Crystal record: MoCr4In (F-43m)

This crystal was derived from WCr4Al (F-43m) by replacing W by Mo, then replacing Al by In.

How was it computed?
We optimised the atoms and lattice with plane-wave r2SCAN in our DFT code, keeping the symmetry. We then ran RPA@r2SCAN (VASP) on the result. For comparison we relaxed it with the hybrid HSE06 (our DFT code) and PBEsol (our DFT code).

Computing times, on virtual CPUs of a shared Intel Xeon server
Method | k-points | One run
r2SCAN (our DFT code) | 9×9×9 | 42 s on 1 CPU
r2SCAN (VASP) | 9×9×9 | not given
PBEsol (our DFT code) | 9×9×9 | 30 s on 1 CPU
r2SCAN+rVV10 (our DFT code) | 9×9×9 | 65 s on 2 CPUs
HSEsol (our DFT code) | 7×7×7 | 64 s on 4 CPUs
HSE06 (our DFT code) | 7×7×7 | 67 s on 4 CPUs
RPA@r2SCAN (VASP) | n/a | not given
PBEsol+DMFT (w2dynamics) | 16×16×16 | not given
One run is the wall time to compute the 6-atom cell from scratch, at fixed geometry with those k-points, plus any analysis of its bands, orbitals and charges, which differs between methods. The RPA's time for a cell covers about twenty starts of its program, on the primitive cell and several k-meshes, which count as one run. DMFT's k-points and times are for primitive cells, which can have fewer atoms, and one run covers its bands and all the iterations of its loop.

The properties listed below are for a state with no moment on Cr. The RPA's numerical error is about 5 meV per atom in a crystal with a clear gap and 15 in one without, or at times three times that, so it doesn't resolve smaller differences. Its formation energies count from magnetic elements whose own energies can be 0.1 to 0.2 eV per atom off. HSE06 tends to make a metal's bands too wide and its moments too large, so a GGA is often nearer to measurement. The density of states is a broadened average over interpolated bands, and can be 20% or more from the value at the Fermi level itself.

Where are the atoms?
The crystal is cubic (F-43m). Its primitive cell in fractional coordinates:
a, b, c = 4.845, 4.845, 4.845 Å; α, β, γ = 60°, 60°, 60°
In 0.75 0.75 0.75
Cr 0.3746 0.8762 0.3746
Cr 0.3746 0.3746 0.8762
Cr 0.3746 0.3746 0.3746
Cr 0.8762 0.3746 0.3746
Mo 0 0 0

What does the calculation predict?
Property | r2SCAN | HSE06 | PBEsol | RPA@r2SCAN
Formation energy (eV/atom) | 0.323 | 0.878 | 0.139 | 0.134
Volume per atom (Å³) | 13.41 | 13.16 | 13.18 | n/a
Bulk modulus (GPa) | 229 | 243 | 233 | n/a
Density of states at E_F (states/eV per atom) | 0.59 | 0.42 | 0.71 | n/a
Shear modulus (GPa) | 100 | 104 | 100 | n/a
Debye temperature from elasticity (K) | 476 | 484 | 475 | n/a

It has no band gap in r2SCAN, and the states at the Fermi level are mainly Cr d. It has none in HSEsol or HSE06 either. Dynamical mean-field theory (PBEsol+DMFT in w2dynamics; U = 4.5 eV and J = 0.7 eV on Cr d; U = 3.2 eV and J = 0.53 eV on Mo d) describes the paramagnet at 600 K. Such results depend on U and J. The paramagnet is a Fermi liquid. It has a mass enhancement of 1.3 and no large unscreened d moment.

What is known of its stability?
At 0 K, PBEsol finds no imaginary vibration at the zone centre. In r2SCAN it is unstable against its elements.